Relaxed structures: Sr2Ir5Ge4

One point defect at a time was put into Sr2Ir5Ge4: Sr vacancy; Ir vacancy (site 1 of 3); Ir vacancy (site 2 of 3). The perfect cell has 33 atoms. Its lattice was held, and the atoms relaxed.

Sr2Ir5Ge4 (Fmmm), relaxed in r2SCAN:
{"group": "Fmmm", "cell": {"a": 5.741, "b": 10.064, "c": 14.512}, "sites": [["Ge", "16m", 0, 0.1629, 0.1278], ["Ir", "4a", 0, 0, 0], ["Ir", "8e", 0.25, 0.25, 0], ["Ir", "8f", 0.25, 0.25, 0.25], ["Sr", "8i", 0, 0, 0.374]]}

Sr2Ir5Ge4 (Fmmm), relaxed in PBEsol:
{"group": "Fmmm", "cell": {"a": 5.691, "b": 9.941, "c": 14.572}, "sites": [["Ge", "16m", 0, 0.1616, 0.1284], ["Ir", "4a", 0, 0, 0], ["Ir", "8e", 0.25, 0.25, 0], ["Ir", "8f", 0.25, 0.25, 0.25], ["Sr", "8i", 0, 0, 0.3751]]}

A neutral Sr vacancy in Sr2Ir5Ge4 (Fmmm), 33-atom cell, relaxed in r2SCAN:
{"group": "Fmm2", "cell": {"a": 10.064, "b": 17.224, "c": 14.512}, "sites": [["Ge", "8d", 0.1534, 0, 0.7954], ["Ge", "8d", 0.1784, 0, 0.5398], ["Ge", "16e", 0.1548, 0.1553, 0.0397], ["Ge", "16e", 0.1681, 0.1745, 0.2959], ["Ir", "4a", 0, 0, 0.6592], ["Ir", "8b", 0.25, 0.25, 0.1541], ["Ir", "8b", 0.25, 0.25, 0.4291], ["Ir", "8c", 0, 0.171, 0.1722], ["Ir", "16e", 0.2439, 0.0855, 0.6732], ["Ir", "16e", 0.248, 0.0833, 0.9117], ["Sr", "4a", 0, 0, 0.2685], ["Sr", "8c", 0, 0.1648, 0.5393], ["Sr", "8c", 0, 0.1664, 0.7944]]}

A neutral Sr vacancy in Sr2Ir5Ge4 (Fmmm), 33-atom cell, relaxed in PBEsol:
{"group": "Fmm2", "cell": {"a": 9.941, "b": 17.072, "c": 14.572}, "sites": [["Ge", "8d", 0.1512, 0, 0.7957], ["Ge", "8d", 0.1788, 0, 0.5395], ["Ge", "16e", 0.1539, 0.1548, 0.0392], ["Ge", "16e", 0.1667, 0.1748, 0.2966], ["Ir", "4a", 0, 0, 0.6584], ["Ir", "8b", 0.25, 0.25, 0.1545], ["Ir", "8b", 0.25, 0.25, 0.4294], ["Ir", "8c", 0, 0.1709, 0.1717], ["Ir", "16e", 0.244, 0.0856, 0.6735], ["Ir", "16e", 0.2483, 0.0832, 0.9112], ["Sr", "4a", 0, 0, 0.2693], ["Sr", "8c", 0, 0.165, 0.5403], ["Sr", "8c", 0, 0.1664, 0.7929]]}

A neutral Ir vacancy (site 1 of 3) in Sr2Ir5Ge4 (Fmmm), 33-atom cell, relaxed in r2SCAN:
{"group": "Fmmm", "cell": {"a": 10.064, "b": 14.512, "c": 17.224}, "sites": [["Ge", "16o", 0.1418, 0.1288, 0], ["Ge", "32p", 0.1662, 0.1275, 0.3353], ["Ir", "8d", 0.25, 0, 0.25], ["Ir", "8f", 0.25, 0.25, 0.25], ["Ir", "8i", 0, 0, 0.3322], ["Ir", "16j", 0.25, 0.25, 0.0808], ["Ir", "16n", 0.2478, 0, 0.4211], ["Sr", "8h", 0, 0.1286, 0.5], ["Sr", "16m", 0, 0.1276, 0.17]]}

A neutral Ir vacancy (site 1 of 3) in Sr2Ir5Ge4 (Fmmm), 33-atom cell, relaxed in PBEsol:
{"group": "Fmmm", "cell": {"a": 9.941, "b": 14.572, "c": 17.072}, "sites": [["Ge", "16o", 0.1414, 0.128, 0], ["Ge", "32p", 0.165, 0.1282, 0.3352], ["Ir", "8d", 0.25, 0, 0.25], ["Ir", "8f", 0.25, 0.25, 0.25], ["Ir", "8i", 0, 0, 0.3323], ["Ir", "16j", 0.25, 0.25, 0.0807], ["Ir", "16n", 0.2472, 0, 0.4209], ["Sr", "8h", 0, 0.1276, 0.5], ["Sr", "16m", 0, 0.1267, 0.17]]}

A neutral Ir vacancy (site 2 of 3) in Sr2Ir5Ge4 (Fmmm), 33-atom cell, relaxed in r2SCAN:
{"group": "C2/m", "cell": {"a": 10.064, "b": 14.512, "c": 9.974, "beta": 120.3}, "sites": [["Ge", "8j", 0.0043, 0.3736, 0.8327], ["Ge", "8j", 0.16, 0.129, 0.4999], ["Ge", "8j", 0.1685, 0.1291, 0.1649], ["Ir", "2a", 0, 0, 0], ["Ir", "2c", 0, 0, 0.5], ["Ir", "4g", 0, 0.2558, 0], ["Ir", "4i", 0.1576, 0, 0.3292], ["Ir", "4i", 0.1579, 0.5, 0.3391], ["Ir", "4i", 0.1622, 0.5, 0.8257], ["Ir", "8j", 0.1655, 0.2507, 0.3338], ["Sr", "4h", 0, 0.3721, 0.5], ["Sr", "8j", 0.1661, 0.1276, 0.8341]]}

A neutral Ir vacancy (site 2 of 3) in Sr2Ir5Ge4 (Fmmm), 33-atom cell, relaxed in PBEsol:
{"group": "C2/m", "cell": {"a": 9.941, "b": 14.572, "c": 9.877, "beta": 120.21}, "sites": [["Ge", "8j", 0.0049, 0.3736, 0.833], ["Ge", "8j", 0.1588, 0.1295, 0.4999], ["Ge", "8j", 0.1696, 0.1295, 0.1648], ["Ir", "2a", 0, 0, 0], ["Ir", "2c", 0, 0, 0.5], ["Ir", "4g", 0, 0.2553, 0], ["Ir", "4i", 0.158, 0, 0.3292], ["Ir", "4i", 0.1586, 0.5, 0.3401], ["Ir", "4i", 0.1623, 0.5, 0.8256], ["Ir", "8j", 0.1654, 0.2507, 0.3336], ["Sr", "4h", 0, 0.373, 0.5], ["Sr", "8j", 0.1657, 0.1266, 0.8339]]}
